Crystal record: NaLiPbGeBr3Cl3 (R3)

This crystal was derived from Li2PbGeCl6 (R3) by replacing 50% of the Li by Na in an ordered pattern, then making a 1 + 1 superlattice of Cl and Br (0001) planes (on the ordered crystal's own axes).

Method
The geometry is from HSE06 (VASP, 520 eV cutoff) under symmetry constraints. Values from r2SCAN (VASP) and the machine-learned potential PET-OMat-S follow a separate relaxation.

Computing times, on virtual CPUs of a shared Intel Xeon server
Method | k-points | One run
HSE06 (VASP) | 2×2×2 | 5 min on 2 CPUs
r2SCAN (VASP) | 5×5×5 | 4.7 min on 2 CPUs
rSCAN (VASP) | 5×5×5 | 5.4 min on 1 CPU
r2SCAN0 (VASP) | 3×3×3 | 3.3 min on 16 CPUs
PET-OMat-S | n/a | under 1 s on 1 CPU
One run is the wall time to compute the 10-atom cell from scratch, at fixed geometry with those k-points, plus any analysis of its bands, orbitals and charges, which differs between methods. Semilocal runs correct the energies, forces and stresses of HSE06 (VASP) for a coarse k-mesh, and a single run's time leaves them out.

Spin-orbit coupling is left out of the properties listed below, though the crystal holds Pb. The formation energy's elemental references include the Br2 molecule. The HSE06 k-mesh is coarse, which can put its gap about 0.05 eV off.

Structure
data_NaLiPbGeBr3Cl3
_symmetry_space_group_name_H-M 'R3'
_symmetry_Int_Tables_number 146
_cell_length_a 7.279
_cell_length_b 7.279
_cell_length_c 19.501
_cell_angle_alpha 90
_cell_angle_beta 90
_cell_angle_gamma 120
loop_
_atom_site_label
_atom_site_fract_x
_atom_site_fract_y
_atom_site_fract_z
Na1 0 0 0.0114
Li1 0 0 0.5107
Br1 0.3785 0.0054 0.2409
Cl1 0.2948 0.3806 0.0757
Ge1 0 0 0.3354
Pb1 0 0 0.8184

Stability
At 0 K, PET-OMat-S finds no imaginary vibration in a supercell of 80 atoms.

Properties
Property | HSE06 | r2SCAN | PET-OMat-S
Band gap (eV) | 4.23 | 3.57 | n/a
Formation energy (eV/atom) | −1.273 | −1.392 | −1.337
Volume per atom (Å³) | 29.82 | 28.50 | 29.54
Bulk modulus (GPa) | n/a | n/a | 9
Harmonic-mean hole mass (m_e) | n/a | 1.74 | n/a

In HSE06 the gap is indirect; the valence edge is mainly Br p and Cl p; the conduction edge is mainly Pb p and Ge p. Local-orbital PBEsol+D3 in the program SIESTA disagrees on the harmonic-mean hole mass, giving 2.25 m_e.